Crystal record: Sc4RhAu2Ga (R-3m)

This crystal was derived from Sc4CoCu2Ga (R-3m) by replacing Cu by Au, then replacing Co by Rh.

We optimised the atoms and lattice with plane-wave r2SCAN, keeping the symmetry. For comparison we relaxed it with the hybrid HSE06, PBEsol and the machine-learned potential MACE-MPA-0.

Computing times, on virtual CPUs of a shared AMD EPYC server
Method | k-points | One run
r2SCAN | 9×9×9 | 73 s on 1 CPU
PBEsol | 9×9×9 | 45 s on 1 CPU
r2SCAN+rVV10 | 9×9×9 | 50 s on 1 CPU
HSE06 | 7×7×7 | 39 s on 8 CPUs
MACE-MPA-0 | n/a | under 1 s on 1 CPU
One run is the wall time to compute the 8-atom cell from scratch, at fixed geometry with those k-points, plus any analysis of its bands, orbitals and charges, which differs between methods.

HSE06 tends to make a metal's bands too wide and its moments too large, so a GGA is often nearer to measurement. The density of states is a broadened average over interpolated bands, and can be 20% or more from the value at the Fermi level itself.

Property | r2SCAN | HSE06 | PBEsol | MACE-MPA-0
Formation energy (eV/atom) | −0.856 | −0.878 | −0.808 | −0.786
Volume per atom (Å³) | 18.58 | 18.69 | 18.13 | 18.90
Bulk modulus (GPa) | 113 | 111 | 115 | 86
Density of states at E_F (states/eV per atom) | 0.60 | 0.49 | 0.67 | n/a
Shear modulus (GPa) | 39 | 42 | 39 | 35
Debye temperature from elasticity (K) | 271 | 283 | 272 | 257
Highest phonon at Γ (cm⁻¹) | n/a | 240 | 238 | 202

It has no band gap in r2SCAN. It has none in HSE06 either.

At 0 K, PBEsol finds no imaginary vibration at the zone centre, though MACE-MPA-0 finds a vibration that is very soft or unstable.

The crystal is trigonal (R-3m). Its primitive cell in POSCAR format:
Sc4RhAu2Ga
1.0
-4.7267 0 0
-2.3633 0 4.0934
0 7.6835 -2.7289
Sc Rh Au Ga
4 1 2 1
Direct
0.12 0.76 0.64
0.88 0.24 0.36
0.3713 0.2575 0.8862
0.6287 0.7425 0.1138
0 0 0
0.2449 0.5102 0.2654
0.7551 0.4898 0.7346
0.5 0 0.5